Computed properties of Mg3ZnGe2O8 (R-3m)

Mg3ZnGe2O8 was derived from Mg3ZnSi2O8 (R-3m; itself made from Mg2SiO4 by substitution) by replacing Si by Ge.

Structure relaxed by PBEsol in the program GPAW. Also run on that structure: the hybrid HSE06 (VASP) and mBJ (VASP). Relaxed separately: the machine-learned potential MACE-MPA-0.

Computing times, on virtual CPUs of a shared server
Method | k-points | One run
PBEsol (GPAW) | 5×5×5 | 2.9 min on 2 CPUs
mBJ (VASP) | 5×5×5 | not given
HSE06 (VASP) | 3×3×3 | not given
MACE-MPA-0 | n/a | under 1 s on 1 CPU
One run is the wall time to compute the 14-atom cell from scratch, at fixed geometry with those k-points, plus any analysis of its bands, orbitals and charges, which differs between methods.

The crystal is trigonal (R-3m). Its primitive cell in fractional coordinates:
a, b, c = 5.854, 5.854, 5.854 Å; α, β, γ = 60.43°, 60.43°, 60.43°
O 0.2485 0.7504 0.2485
O 0.2511 0.2511 0.2511
O 0.2485 0.2485 0.7504
O 0.7504 0.2485 0.2485
O 0.7515 0.2496 0.7515
O 0.7489 0.7489 0.7489
O 0.7515 0.7515 0.2496
O 0.2496 0.7515 0.7515
Mg 0.5 0 0.5
Mg 0.5 0.5 0
Mg 0 0.5 0.5
Ge 0.8746 0.8746 0.8746
Ge 0.1254 0.1254 0.1254
Zn 0.5 0.5 0.5

Mg has 6 O at 2.07 Å; Zn has 6 O at 2.09 Å; Ge has 4 O at 1.80 Å.

At 0 K, MACE-MPA-0 finds no imaginary vibration at the zone centre.

Property | Method and value
Band gap (eV) | PBEsol gives 2.26, HSE06 gives 4.19, mBJ gives 4.22
Formation energy (eV/atom) | PBEsol gives −2.187, MACE-MPA-0 gives −2.276
Volume per atom (Å³) | PBEsol gives 10.23, MACE-MPA-0 gives 10.61
Bulk modulus (GPa) | MACE-MPA-0 gives 158
Harmonic-mean electron mass (m_e) | PBEsol gives 0.291, mBJ gives 0.395

In PBEsol the gap is direct; the valence edge is mainly O p.